Relaxed structures: AgIn2

In AgIn2, every Ag atom was replaced by Cu, Pd or Au. Each began in the structure of AgIn2, and the atoms and the lattice relaxed within its symmetry.

AgIn2 (C2/m), unstable to distortion according to a learned potential, relaxed in PBEsol (VASP):
{"group": "C2/m", "cell": {"a": 10.205, "b": 4.241, "c": 3.144, "beta": 107.64}, "sites": [["Ag", "2d", 0, 0.5, 0.5], ["In", "4i", 0.1581, 0, 0.1588]]}

AgIn2 (C2/m), unstable to distortion according to a learned potential, relaxed in SCAN (GPAW):
{"group": "C2/m", "cell": {"a": 10.181, "b": 4.31, "c": 3.124, "beta": 107.75}, "sites": [["Ag", "2d", 0, 0.5, 0.5], ["In", "4i", 0.1592, 0, 0.16]]}

AgIn2 (C2/m), unstable to distortion according to a learned potential, relaxed in LDA (SIESTA):
{"group": "C2/m", "cell": {"a": 10.035, "b": 4.226, "c": 3.108, "beta": 107.87}, "sites": [["Ag", "2d", 0, 0.5, 0.5], ["In", "4i", 0.1593, 0, 0.1596]]}

CuIn2 (Immm), unstable to distortion according to a learned potential, relaxed in PBEsol (VASP):
{"group": "Immm", "cell": {"a": 3.694, "b": 4.021, "c": 8.046}, "sites": [["Cu", "2c", 0, 0, 0.5], ["In", "4i", 0, 0, 0.1699]]}

CuIn2 (started in Immm), unstable to distortion according to a learned potential, relaxed in LDA (SIESTA) (doubtful: it relaxed to a cell whose proportions differ from the given one's by over 8%):
{"group": "C2/m", "cell": {"a": 8.875, "b": 4.079, "c": 3.433, "beta": 112.68}, "sites": [["Cu", "2d", 0, 0.5, 0.5], ["In", "4i", 0.1678, 0, 0.1682]]}

PdIn2 (Immm), relaxed in PBEsol (VASP):
{"group": "Immm", "cell": {"a": 3.602, "b": 3.651, "c": 8.798}, "sites": [["In", "4i", 0, 0, 0.16], ["Pd", "2c", 0, 0, 0.5]]}

PdIn2 (started in Immm), relaxed in LDA (SIESTA):
{"group": "C2/m", "cell": {"a": 9.462, "b": 3.567, "c": 3.616, "beta": 112.39}, "sites": [["In", "4i", 0.16, 0, 0.1602], ["Pd", "2d", 0, 0.5, 0.5]]}

AuIn2 (C2/m), relaxed in PBEsol (VASP):
{"group": "C2/m", "cell": {"a": 12.593, "b": 3.303, "c": 3.267, "beta": 103.2}, "sites": [["Au", "2d", 0, 0.5, 0.5], ["In", "4i", 0.1501, 0, 0.1383]]}

PdIn2 (C2/m), held on the lattice of AgIn2, relaxed in PBEsol (VASP):
{"group": "C2/m", "cell": {"a": 10.201, "b": 4.243, "c": 3.143, "beta": 107.61}, "sites": [["In", "4i", 0.1523, 0, 0.1532], ["Pd", "2d", 0, 0.5, 0.5]]}

PdIn2 (C2/m), held on the lattice of AgIn2, relaxed in LDA (SIESTA):
{"group": "C2/m", "cell": {"a": 10.036, "b": 4.225, "c": 3.108, "beta": 107.88}, "sites": [["In", "4i", 0.1541, 0, 0.1539], ["Pd", "2d", 0, 0.5, 0.5]]}
